Crystal record: Mn2Ni (P4/nmm)

This crystal was built from Fe2Ni (Cmme; itself made from Fe by substitution) by replacing Fe by Mn.

How was it computed?
We optimised the atoms and lattice with plane-wave PBEsol in Quantum ESPRESSO, keeping the symmetry. For comparison we relaxed it with the machine-learned potential MACE-MPA-0.

Computing times, on virtual CPUs of a shared Intel Xeon server
Method | k-points | One run
PBEsol (Quantum ESPRESSO) | 15×15×3 | 4.9 min on 8 CPUs
MACE-MPA-0 | n/a | under 1 s on 1 CPU
One run is the wall time to compute the 6-atom cell from scratch, at fixed geometry with those k-points, plus any analysis of its bands, orbitals and charges, which differs between methods.

The cell's proportions changed by 36% as it relaxed. The formation energy's elemental references include antiferromagnetic fcc Mn. The density of states is a broadened average over interpolated bands, and can be 20% or more from the value at the Fermi level itself. The spins were started parallel, and another order may lie lower.

Where are the atoms?
The crystal is tetragonal (P4/nmm). Its primitive cell in POSCAR format:
Mn2Ni
1.0
1.7216 -1.7217 0
1.7216 1.7217 0
0 0 10.4887
Mn Ni
4 2
Direct
0.75 0.25 0.9196
0.25 0.75 0.7512
0.75 0.25 0.2488
0.25 0.75 0.0804
0.75 0.25 0.5859
0.25 0.75 0.4141

What does the calculation predict?
Property | Method and value
Formation energy (eV/atom) | PBEsol gives −0.002, MACE-MPA-0 gives −0.026
Spin moment per atom (μB) | PBEsol gives 0.30
Volume per atom (Å³) | PBEsol gives 10.36, MACE-MPA-0 gives 11.34
Bulk modulus (GPa) | MACE-MPA-0 gives 141
Density of states at E_F (states/eV per atom) | PBEsol gives 1.34

It has no band gap in PBEsol, and the states at the Fermi level are mainly Mn d and Ni d. Local-orbital LDA in the program SIESTA disagrees on the spin moment per atom, giving 0.00 μB.

What is known of its stability?
At 0 K, MACE-MPA-0 finds no imaginary vibration at the zone centre.